Relaxed structures: V3Ir

Biaxial strain was applied to V3Ir in the (111) plane. Positive strain is tensile. The atoms and the rest of the lattice relaxed, so that the only stress is the imposed one.

V3Ir (Pm-3n), relaxed in r2SCAN+D3(BJ):
{"group": "Pm-3n", "cell": {"a": 4.732}, "sites": [["Ir", "2a", 0, 0, 0], ["V", "6c", 0, 0.5, 0.25]]}

V3Ir (Pm-3n), +1.2% biaxial strain in the (111) plane, relaxed in r2SCAN:
{"group": "R-3c", "cell": {"a": 6.806, "c": 8.15}, "sites": [["Ir", "6b", 0, 0, 0], ["V", "18e", 0, 0.25, 0.25]]}

V3Ir (Pm-3n), +1.2% biaxial strain in the (111) plane, relaxed in PBEsol:
{"group": "R-3c", "cell": {"a": 6.768, "c": 8.103}, "sites": [["Ir", "6b", 0, 0, 0], ["V", "18e", 0, 0.2502, 0.25]]}

V3Ir (Pm-3n), +1.2% biaxial strain in the (111) plane, relaxed in r2SCAN+D3(BJ):
{"group": "R-3c", "cell": {"a": 6.772, "c": 8.108}, "sites": [["Ir", "6b", 0, 0, 0], ["V", "18e", 0, 0.2501, 0.25]]}

V3Ir (Pm-3n), +1.2% biaxial strain in the (111) plane, relaxed in HSE06:
{"group": "R-3c", "cell": {"a": 6.774, "c": 8.116}, "sites": [["Ir", "6b", 0, 0, 0], ["V", "18e", 0, 0.25, 0.25]]}

V3Ir (Pm-3n), +2.4% biaxial strain in the (111) plane, relaxed in r2SCAN:
{"group": "R-3c", "cell": {"a": 6.887, "c": 8.065}, "sites": [["Ir", "6b", 0, 0, 0], ["V", "18e", 0, 0.25, 0.25]]}

V3Ir (Pm-3n), +2.4% biaxial strain in the (111) plane, relaxed in PBEsol:
{"group": "R-3c", "cell": {"a": 6.849, "c": 8.017}, "sites": [["Ir", "6b", 0, 0, 0], ["V", "18e", 0, 0.2503, 0.25]]}

V3Ir (Pm-3n), +2.4% biaxial strain in the (111) plane, relaxed in r2SCAN+D3(BJ):
{"group": "R-3c", "cell": {"a": 6.852, "c": 8.023}, "sites": [["Ir", "6b", 0, 0, 0], ["V", "18e", 0, 0.2501, 0.25]]}

V3Ir (Pm-3n), +2.4% biaxial strain in the (111) plane, relaxed in HSE06:
{"group": "R-3c", "cell": {"a": 6.854, "c": 8.035}, "sites": [["Ir", "6b", 0, 0, 0], ["V", "18e", 0, 0.2498, 0.25]]}

V3Ir (Pm-3n), +3.6% biaxial strain in the (111) plane, relaxed in r2SCAN:
{"group": "R-3c", "cell": {"a": 6.968, "c": 7.981}, "sites": [["Ir", "6b", 0, 0, 0], ["V", "18e", 0, 0.2499, 0.25]]}

V3Ir (Pm-3n), +3.6% biaxial strain in the (111) plane, relaxed in PBEsol:
{"group": "R-3c", "cell": {"a": 6.929, "c": 7.932}, "sites": [["Ir", "6b", 0, 0, 0], ["V", "18e", 0, 0.2503, 0.25]]}

V3Ir (Pm-3n), +3.6% biaxial strain in the (111) plane, relaxed in r2SCAN+D3(BJ):
{"group": "R-3c", "cell": {"a": 6.932, "c": 7.939}, "sites": [["Ir", "6b", 0, 0, 0], ["V", "18e", 0, 0.25, 0.25]]}

V3Ir (Pm-3n), +3.6% biaxial strain in the (111) plane, relaxed in HSE06:
{"group": "R-3c", "cell": {"a": 6.935, "c": 7.954}, "sites": [["Ir", "6b", 0, 0, 0], ["V", "18e", 0, 0.2496, 0.25]]}

V3Ir (Pm-3n), +3.6% biaxial strain in the (111) plane, other dimensions held, relaxed in r2SCAN:
{"group": "R-3c", "cell": {"a": 6.968, "c": 8.237}, "sites": [["Ir", "6b", 0, 0, 0], ["V", "18e", 0, 0.2498, 0.25]]}

V3Ir (Pm-3n), +3.6% biaxial strain in the (111) plane, other dimensions held, relaxed in PBEsol:
{"group": "R-3c", "cell": {"a": 6.929, "c": 8.191}, "sites": [["Ir", "6b", 0, 0, 0], ["V", "18e", 0, 0.25, 0.25]]}

V3Ir (Pm-3n), +3.6% biaxial strain in the (111) plane, other dimensions held, relaxed in r2SCAN+D3(BJ):
{"group": "R-3c", "cell": {"a": 6.932, "c": 8.195}, "sites": [["Ir", "6b", 0, 0, 0], ["V", "18e", 0, 0.2499, 0.25]]}

V3Ir (Pm-3n), +3.6% biaxial strain in the (111) plane, other dimensions held, relaxed in HSE06:
{"group": "R-3c", "cell": {"a": 6.935, "c": 8.198}, "sites": [["Ir", "6b", 0, 0, 0], ["V", "18e", 0, 0.2496, 0.25]]}
